Relaxed structures: NbWS2Se2

One point defect at a time was put into NbWS2Se2: S vacancy; Se vacancy; W vacancy. The perfect cell has 24 atoms. Its lattice was held, and the atoms relaxed.

A neutral S vacancy in NbWS2Se2 (P-6m2), 24-atom cell, relaxed in r2SCAN+D3(BJ) (VASP):
{"group": "P3m1", "cell": {"a": 6.631, "c": 12.536}, "sites": [["Nb", "1c", "2/3", "1/3", 0.9965], ["Nb", "3d", 0.1512, 0.3025, 0.9972], ["S", "1b", "1/3", "2/3", 0.9074], ["S", "3d", 0.332, 0.166, 0.8695], ["S", "3d", 0.3374, 0.1687, 0.1247], ["Se", "1c", "2/3", "1/3", 0.3672], ["Se", "1c", "2/3", "1/3", 0.6317], ["Se", "3d", 0.1667, 0.3335, 0.3672], ["Se", "3d", 0.167, 0.3339, 0.6318], ["W", "1b", "1/3", "2/3", 0.4994], ["W", "3d", 0.3334, 0.1667, 0.4996]]}

A neutral S vacancy in NbWS2Se2 (P-6m2), 24-atom cell, relaxed in PBE+D3(BJ) (VASP):
{"group": "P3m1", "cell": {"a": 6.581, "c": 12.272}, "sites": [["Nb", "1b", "1/3", "2/3", 0.9962], ["Nb", "3d", 0.3606, 0.1803, 0.9975], ["S", "1a", 0, 0, 0.8999], ["S", "3d", 0.004, 0.502, 0.1281], ["S", "3d", 0.5011, 0.0023, 0.8665], ["Se", "1b", "1/3", "2/3", 0.363], ["Se", "1b", "1/3", "2/3", 0.6368], ["Se", "3d", 0.3326, 0.1663, 0.637], ["Se", "3d", 0.3332, 0.1666, 0.3629], ["W", "1a", 0, 0, 0.4998], ["W", "3d", 0, 0.5, 0.5001]]}

A neutral Se vacancy in NbWS2Se2 (P-6m2), 24-atom cell, relaxed in r2SCAN+D3(BJ) (VASP):
{"group": "P3m1", "cell": {"a": 6.631, "c": 12.536}, "sites": [["Nb", "1a", 0, 0, 0.9988], ["Nb", "3d", 0.5055, 0.0109, 0.9991], ["S", "1c", "2/3", "1/3", 0.1269], ["S", "1c", "2/3", "1/3", 0.871], ["S", "3d", 0.1677, 0.3354, 0.1217], ["S", "3d", 0.1678, 0.3356, 0.8762], ["Se", "1a", 0, 0, 0.3636], ["Se", "3d", 0.0066, 0.5033, 0.3706], ["Se", "3d", 0.5005, 0.0009, 0.6321], ["W", "1c", "2/3", "1/3", 0.5008], ["W", "3d", 0.1588, 0.3177, 0.501]]}

A neutral Se vacancy in NbWS2Se2 (P-6m2), 24-atom cell, relaxed in PBE+D3(BJ) (VASP):
{"group": "P3m1", "cell": {"a": 6.581, "c": 12.272}, "sites": [["Nb", "1a", 0, 0, 0.9987], ["Nb", "3d", 0.0002, 0.5001, 0.9997], ["S", "1c", "2/3", "1/3", 0.1273], ["S", "1c", "2/3", "1/3", 0.8716], ["S", "3d", 0.1665, 0.333, 0.127], ["S", "3d", 0.1669, 0.3339, 0.8716], ["Se", "1a", 0, 0, 0.3577], ["Se", "3d", 0.0069, 0.5035, 0.3663], ["Se", "3d", 0.5003, 0.0007, 0.6367], ["W", "1c", "2/3", "1/3", 0.5007], ["W", "3d", 0.158, 0.316, 0.5011]]}

A neutral W vacancy in NbWS2Se2 (P-6m2), 24-atom cell, relaxed in r2SCAN+D3(BJ) (VASP):
{"group": "P-6m2", "cell": {"a": 6.631, "c": 12.536}, "sites": [["Nb", "1c", "1/3", "2/3", 0], ["Nb", "3j", 0.342, 0.171, 0], ["S", "2g", 0, 0, 0.1214], ["S", "6n", 0.0022, 0.5011, 0.125], ["Se", "2h", "1/3", "2/3", 0.3725], ["Se", "6n", 0.3367, 0.1683, 0.3671], ["W", "3k", 0.5083, 0.0166, 0.5]]}

A neutral W vacancy in NbWS2Se2 (P-6m2), 24-atom cell, relaxed in PBE+D3(BJ) (VASP):
{"group": "P-6m2", "cell": {"a": 6.581, "c": 12.272}, "sites": [["Nb", "1c", "1/3", "2/3", 0], ["Nb", "3j", 0.3356, 0.1678, 0], ["S", "2g", 0, 0, 0.1266], ["S", "6n", 0.0009, 0.5005, 0.1282], ["Se", "2h", "1/3", "2/3", 0.3663], ["Se", "6n", 0.3324, 0.1662, 0.3636], ["W", "3k", 0.5054, 0.0108, 0.5]]}
